Monoclinic CsK5Cl6 from first principles

The starting structure is that of KCl (Fm-3m), with 1/6 of the K replaced by Cs in one ordered arrangement.

How was it computed?
PBE: plane-wave DFT (GPAW), gave the structure
PET-OMat-S: machine-learned potential, relaxed for itself

Computing times, on virtual CPUs of a shared server
Method | k-points | One run
PBE (GPAW) | 5×5×5 | 9.4 min on 6 CPUs
mBJ (VASP) | 5×5×5 | not given
HSE06@PBE (GPAW) | 3×3×3 | 11 min on 6 CPUs
PET-OMat-S | n/a | under 1 s on 1 CPU
One run is the wall time to compute the 12-atom cell from scratch, at fixed geometry with those k-points, plus any analysis of its bands, orbitals and charges, which differs between methods.

Where are the atoms?
data_CsK5Cl6
_symmetry_space_group_name_H-M 'C2/m'
_symmetry_Int_Tables_number 12
_cell_length_a 15.188
_cell_length_b 4.57
_cell_length_c 12.994
_cell_angle_alpha 90
_cell_angle_beta 115.12
_cell_angle_gamma 90
loop_
_atom_site_label
_atom_site_fract_x
_atom_site_fract_y
_atom_site_fract_z
Cl1 0.1658 0 0.0821
Cl2 0.4939 0 0.2366
Cl3 0.1846 0 0.5936
K1 0.16 0 0.3264
K2 0 0.5 0
K3 0.8276 0 0.1609
Cs1 0 0.5 0.5

Cs has 6 Cl at 3.38 to 3.42 Å; K has 6 Cl at 3.12 to 3.33 Å.

What does the calculation predict?
Property | PBE | PET-OMat-S
Formation energy (eV/atom) | −1.995 | −2.095
Bulk modulus (GPa) | 16 | 15
Shear modulus (GPa) | 9 | 8

What is known of its stability?
At 0 K, PBE finds no imaginary vibration at the zone centre.